Relaxed structures: BaSrTi2O6

A uniaxial stress strained BaSrTi2O6 along [111]. Positive strain is tensile. The atoms and the rest of the lattice relaxed, so that the only stress is the imposed one.

BaSrTi2O6 (Fm-3m), -3% uniaxial strain along [111], relaxed in PBEsol:
{"group": "R-3m", "cell": {"a": 5.601, "c": 13.213}, "sites": [["Ba", "3b", 0, 0, 0.5], ["O", "9d", 0, 0.5, 0.5], ["O", "9e", 0, 0.5, 0], ["Sr", "3a", 0, 0, 0], ["Ti", "6c", 0, 0, 0.2499]]}

BaSrTi2O6 (Fm-3m), -1.5% uniaxial strain along [111], relaxed in PBEsol:
{"group": "R-3m", "cell": {"a": 5.581, "c": 13.417}, "sites": [["Ba", "3b", 0, 0, 0.5], ["O", "9d", 0, 0.5, 0.5], ["O", "9e", 0, 0.5, 0], ["Sr", "3a", 0, 0, 0], ["Ti", "6c", 0, 0, 0.25]]}

BaSrTi2O6 (Fm-3m), +1.5% uniaxial strain along [111], relaxed in PBEsol:
{"group": "R-3m", "cell": {"a": 5.542, "c": 13.826}, "sites": [["Ba", "3a", 0, 0, 0], ["O", "9d", 0, 0.5, 0.5], ["O", "9e", 0, 0.5, 0], ["Sr", "3b", 0, 0, 0.5], ["Ti", "6c", 0, 0, 0.25]]}

BaSrTi2O6 (Fm-3m), +3% uniaxial strain along [111], relaxed in PBEsol:
{"group": "R-3m", "cell": {"a": 5.524, "c": 14.03}, "sites": [["Ba", "3a", 0, 0, 0], ["O", "9d", 0, 0.5, 0.5], ["O", "9e", 0, 0.5, 0], ["Sr", "3b", 0, 0, 0.5], ["Ti", "6c", 0, 0, 0.2499]]}

BaSrTi2O6 (Fm-3m), +3% uniaxial strain along [111], other dimensions held, relaxed in PBEsol:
{"group": "R-3m", "cell": {"a": 5.561, "c": 14.03}, "sites": [["Ba", "3a", 0, 0, 0], ["O", "9d", 0, 0.5, 0.5], ["O", "9e", 0, 0.5, 0], ["Sr", "3b", 0, 0, 0.5], ["Ti", "6c", 0, 0, 0.25]]}
